Relaxed structures: CoTe2

In CoTe2, every Te atom was replaced by S or Se. Each began in the structure of CoTe2, and the atoms and the lattice relaxed within its symmetry.

CoTe2 (Pa-3), relaxed in PBEsol (VASP):
{"group": "Pa-3", "cell": {"a": 6.204}, "sites": [["Co", "4b", 0, 0, 0.5], ["Te", "8c", 0.1363, 0.1363, 0.1363]]}

CoSe2 (Pa-3), held on the lattice of CoTe2, spin-polarized, relaxed in PBEsol (VASP):
{"group": "Pa-3", "cell": {"a": 6.204}, "sites": [["Co", "4b", 0, 0, 0.5], ["Se", "8c", 0.1181, 0.1181, 0.1181]]}
